Crystal record: Y2Al3In3N8 (R-3m)

This crystal was modelled from YSc3N4 (R-3m; itself made from ScN by substitution) by replacing Sc by In, then replacing 50% of the In by Al in an ordered pattern. Its cell repeats the parent's along one axis only, so it is a superlattice, whose gap and energy can be far from those of a well-mixed alloy.

How was it computed?
PBEsol: plane-wave DFT (VASP), gave the structure
HSE06: hybrid DFT (VASP), at the PBEsol geometry
PET-OMAD-S+D3(BJ): machine-learned potential, relaxed for itself

Computing times, on virtual CPUs of a shared server
Method | k-points | One run
PBEsol (VASP) | 4×4×4 | 3.9 min on 1 CPU
TPSS (VASP) | 4×4×4 | 45 min on 1 CPU
HSE06 (VASP) | 2×2×2 | 8.9 min on 2 CPUs
PET-OMAD-S+D3(BJ) | n/a | under 1 s on 1 CPU
One run is the wall time to compute the 16-atom cell from scratch, at fixed geometry with those k-points, plus any analysis of its bands, orbitals and charges, which differs between methods.

The HSE06 k-mesh misses a band edge, which was reached by a step of 0.14 eV along the PBEsol bands.

Where are the atoms?
Trigonal, R-3m (No. 166, hexagonal axes), with a = 3.195 Å, c = 61.946 Å
N 6c (0, 0, 0.3158), 6c (0, 0, 0.1896), 6c (0, 0, 0.4417), 6c (0, 0, 0.0624)
Al 3a (0, 0, 0), 6c (0, 0, 0.1262)
In 3b (0, 0, 1/2), 6c (0, 0, 0.3738)
Y 6c (0, 0, 0.2483)

What does the calculation predict?
Property | Method and value
Band gap (eV) | PBEsol gives 1.39, HSE06 gives 2.33
Formation energy (eV/atom) | PBEsol gives −0.754, PET-OMAD-S+D3(BJ) gives −0.884
Volume per atom (Å³) | PBEsol gives 11.41, PET-OMAD-S+D3(BJ) gives 11.12
Bulk modulus (GPa) | PET-OMAD-S+D3(BJ) gives 199
Harmonic-mean electron mass (m_e) | PBEsol gives 0.427

In PBEsol the gap is indirect; the valence edge is mainly N p; the conduction edge is mainly Y d.

What is known of its stability?
At 0 K, PBEsol finds no imaginary vibration at the zone centre.